Relaxed structures: CuTa2Sb3

In CuTa2Sb3, every Ta atom was replaced by Ti, Zr or Nb. Each began in the structure of CuTa2Sb3, and the atoms and the lattice relaxed within its symmetry.

CuTa2Sb3 (P-4m2), relaxed in WC (GPAW):
{"group": "P-4m2", "cell": {"a": 3.735, "c": 8.317}, "sites": [["Cu", "1a", 0, 0, 0], ["Sb", "1b", 0.5, 0.5, 0], ["Sb", "2g", 0, 0.5, 0.6146], ["Ta", "2g", 0, 0.5, 0.2586]]}

CuTa2Sb3 (P-4m2), relaxed in SCAN+rVV10 (VASP):
{"group": "P-4m2", "cell": {"a": 3.716, "c": 8.318}, "sites": [["Cu", "1a", 0, 0, 0], ["Sb", "1b", 0.5, 0.5, 0], ["Sb", "2g", 0, 0.5, 0.615], ["Ta", "2g", 0, 0.5, 0.2577]]}

CuTa2Sb3 (P-4m2), relaxed in r2SCAN+SOC (our DFT code):
{"group": "P-4m2", "cell": {"a": 3.753, "c": 8.38}, "sites": [["Cu", "1a", 0, 0, 0], ["Sb", "1b", 0.5, 0.5, 0], ["Sb", "2g", 0, 0.5, 0.6152], ["Ta", "2g", 0, 0.5, 0.2585]]}

CuTa2Sb3 (P-4m2), relaxed in HSE12 (our DFT code):
{"group": "P-4m2", "cell": {"a": 3.741, "c": 8.338}, "sites": [["Cu", "1a", 0, 0, 0], ["Sb", "1b", 0.5, 0.5, 0], ["Sb", "2g", 0, 0.5, 0.6165], ["Ta", "2g", 0, 0.5, 0.2594]]}

CuTa2Sb3 (P-4m2), relaxed in HSE06 (our DFT code):
{"group": "P-4m2", "cell": {"a": 3.749, "c": 8.339}, "sites": [["Cu", "1a", 0, 0, 0], ["Sb", "1b", 0.5, 0.5, 0], ["Sb", "2g", 0, 0.5, 0.6165], ["Ta", "2g", 0, 0.5, 0.2594]]}

CuTa2Sb3 (P-4m2), relaxed in optB88-vdW (SIESTA):
{"group": "P-4m2", "cell": {"a": 3.821, "c": 8.379}, "sites": [["Cu", "1a", 0, 0, 0], ["Sb", "1b", 0.5, 0.5, 0], ["Sb", "2g", 0, 0.5, 0.619], ["Ta", "2g", 0, 0.5, 0.2585]]}

CuTi2Sb3 (P-4m2), relaxed in WC (GPAW):
{"group": "P-4m2", "cell": {"a": 3.753, "c": 8.172}, "sites": [["Cu", "1a", 0, 0, 0], ["Sb", "1b", 0.5, 0.5, 0], ["Sb", "2g", 0, 0.5, 0.6251], ["Ti", "2g", 0, 0.5, 0.2628]]}

CuTi2Sb3 (P-4m2), relaxed in SCAN+rVV10 (VASP):
{"group": "P-4m2", "cell": {"a": 3.748, "c": 8.204}, "sites": [["Cu", "1a", 0, 0, 0], ["Sb", "1b", 0.5, 0.5, 0], ["Sb", "2g", 0, 0.5, 0.6244], ["Ti", "2g", 0, 0.5, 0.2623]]}

CuTi2Sb3 (P-4m2), relaxed in r2SCAN+SOC (our DFT code):
{"group": "P-4m2", "cell": {"a": 3.791, "c": 8.25}, "sites": [["Cu", "1a", 0, 0, 0], ["Sb", "1b", 0.5, 0.5, 0], ["Sb", "2g", 0, 0.5, 0.6262], ["Ti", "2g", 0, 0.5, 0.2633]]}

CuTi2Sb3 (P-4m2), relaxed in HSE06 (our DFT code):
{"group": "P-4m2", "cell": {"a": 3.79, "c": 8.167}, "sites": [["Cu", "1a", 0, 0, 0], ["Sb", "1b", 0.5, 0.5, 0], ["Sb", "2g", 0, 0.5, 0.6246], ["Ti", "2g", 0, 0.5, 0.2638]]}

CuZr2Sb3 (P-4m2), relaxed in r2SCAN (our DFT code):
{"group": "P-4m2", "cell": {"a": 3.927, "c": 8.633}, "sites": [["Cu", "1a", 0, 0, 0], ["Sb", "1b", 0.5, 0.5, 0], ["Sb", "2g", 0, 0.5, 0.6233], ["Zr", "2g", 0, 0.5, 0.2633]]}

CuZr2Sb3 (P-4m2), relaxed in WC (GPAW):
{"group": "P-4m2", "cell": {"a": 3.879, "c": 8.543}, "sites": [["Cu", "1a", 0, 0, 0], ["Sb", "1b", 0.5, 0.5, 0], ["Sb", "2g", 0, 0.5, 0.6217], ["Zr", "2g", 0, 0.5, 0.2623]]}

CuZr2Sb3 (P-4m2), relaxed in SCAN+rVV10 (VASP):
{"group": "P-4m2", "cell": {"a": 3.886, "c": 8.58}, "sites": [["Cu", "1a", 0, 0, 0], ["Sb", "1b", 0.5, 0.5, 0], ["Sb", "2g", 0, 0.5, 0.6209], ["Zr", "2g", 0, 0.5, 0.2622]]}

CuZr2Sb3 (P-4m2), relaxed in r2SCAN+SOC (our DFT code):
{"group": "P-4m2", "cell": {"a": 3.928, "c": 8.626}, "sites": [["Cu", "1a", 0, 0, 0], ["Sb", "1b", 0.5, 0.5, 0], ["Sb", "2g", 0, 0.5, 0.6235], ["Zr", "2g", 0, 0.5, 0.2633]]}

CuZr2Sb3 (P-4m2), relaxed in HSE06 (our DFT code):
{"group": "P-4m2", "cell": {"a": 3.917, "c": 8.587}, "sites": [["Cu", "1a", 0, 0, 0], ["Sb", "1b", 0.5, 0.5, 0], ["Sb", "2g", 0, 0.5, 0.6217], ["Zr", "2g", 0, 0.5, 0.264]]}

CuNb2Sb3 (P-4m2), relaxed in WC (GPAW):
{"group": "P-4m2", "cell": {"a": 3.732, "c": 8.334}, "sites": [["Cu", "1a", 0, 0, 0], ["Nb", "2g", 0, 0.5, 0.2594], ["Sb", "1b", 0.5, 0.5, 0], ["Sb", "2g", 0, 0.5, 0.6165]]}

CuNb2Sb3 (P-4m2), relaxed in SCAN+rVV10 (VASP):
{"group": "P-4m2", "cell": {"a": 3.723, "c": 8.374}, "sites": [["Cu", "1a", 0, 0, 0], ["Nb", "2g", 0, 0.5, 0.2586], ["Sb", "1b", 0.5, 0.5, 0], ["Sb", "2g", 0, 0.5, 0.6163]]}

CuNb2Sb3 (P-4m2), relaxed in r2SCAN+SOC (our DFT code):
{"group": "P-4m2", "cell": {"a": 3.763, "c": 8.405}, "sites": [["Cu", "1a", 0, 0, 0], ["Nb", "2g", 0, 0.5, 0.2593], ["Sb", "1b", 0.5, 0.5, 0], ["Sb", "2g", 0, 0.5, 0.6171]]}

CuNb2Sb3 (P-4m2), relaxed in HSE12 (our DFT code):
{"group": "P-4m2", "cell": {"a": 3.744, "c": 8.331}, "sites": [["Cu", "1a", 0, 0, 0], ["Nb", "2g", 0, 0.5, 0.2604], ["Sb", "1b", 0.5, 0.5, 0], ["Sb", "2g", 0, 0.5, 0.6181]]}

CuNb2Sb3 (P-4m2), relaxed in HSE06 (our DFT code):
{"group": "P-4m2", "cell": {"a": 3.75, "c": 8.34}, "sites": [["Cu", "1a", 0, 0, 0], ["Nb", "2g", 0, 0.5, 0.2603], ["Sb", "1b", 0.5, 0.5, 0], ["Sb", "2g", 0, 0.5, 0.618]]}

CuNb2Sb3 (P-4m2), relaxed in optB88-vdW (SIESTA):
{"group": "P-4m2", "cell": {"a": 3.826, "c": 8.423}, "sites": [["Cu", "1a", 0, 0, 0], ["Nb", "2g", 0, 0.5, 0.2592], ["Sb", "1b", 0.5, 0.5, 0], ["Sb", "2g", 0, 0.5, 0.62]]}

CuTi2Sb3 (P-4m2), held on the lattice of CuTa2Sb3, relaxed in r2SCAN (our DFT code):
{"group": "P-4m2", "cell": {"a": 3.755, "c": 8.373}, "sites": [["Cu", "1a", 0, 0, 0], ["Sb", "1b", 0.5, 0.5, 0], ["Sb", "2g", 0, 0.5, 0.6244], ["Ti", "2g", 0, 0.5, 0.2629]]}

CuTi2Sb3 (P-4m2), held on the lattice of CuTa2Sb3, relaxed in PBEsol (our DFT code):
{"group": "P-4m2", "cell": {"a": 3.727, "c": 8.313}, "sites": [["Cu", "1a", 0, 0, 0], ["Sb", "1b", 0.5, 0.5, 0], ["Sb", "2g", 0, 0.5, 0.6229], ["Ti", "2g", 0, 0.5, 0.2619]]}

CuTi2Sb3 (P-4m2), held on the lattice of CuTa2Sb3, relaxed in WC (GPAW):
{"group": "P-4m2", "cell": {"a": 3.734, "c": 8.317}, "sites": [["Cu", "1a", 0, 0, 0], ["Sb", "1b", 0.5, 0.5, 0], ["Sb", "2g", 0, 0.5, 0.6233], ["Ti", "2g", 0, 0.5, 0.2624]]}

CuTi2Sb3 (P-4m2), held on the lattice of CuTa2Sb3, relaxed in SCAN+rVV10 (VASP):
{"group": "P-4m2", "cell": {"a": 3.716, "c": 8.318}, "sites": [["Cu", "1a", 0, 0, 0], ["Sb", "1b", 0.5, 0.5, 0], ["Sb", "2g", 0, 0.5, 0.6226], ["Ti", "2g", 0, 0.5, 0.2623]]}

CuTi2Sb3 (P-4m2), held on the lattice of CuTa2Sb3, relaxed in r2SCAN+SOC (our DFT code):
{"group": "P-4m2", "cell": {"a": 3.753, "c": 8.38}, "sites": [["Cu", "1a", 0, 0, 0], ["Sb", "1b", 0.5, 0.5, 0], ["Sb", "2g", 0, 0.5, 0.6244], ["Ti", "2g", 0, 0.5, 0.263]]}

CuTi2Sb3 (P-4m2), held on the lattice of CuTa2Sb3, relaxed in HSE06 (our DFT code):
{"group": "P-4m2", "cell": {"a": 3.749, "c": 8.339}, "sites": [["Cu", "1a", 0, 0, 0], ["Sb", "1b", 0.5, 0.5, 0], ["Sb", "2g", 0, 0.5, 0.6231], ["Ti", "2g", 0, 0.5, 0.2638]]}
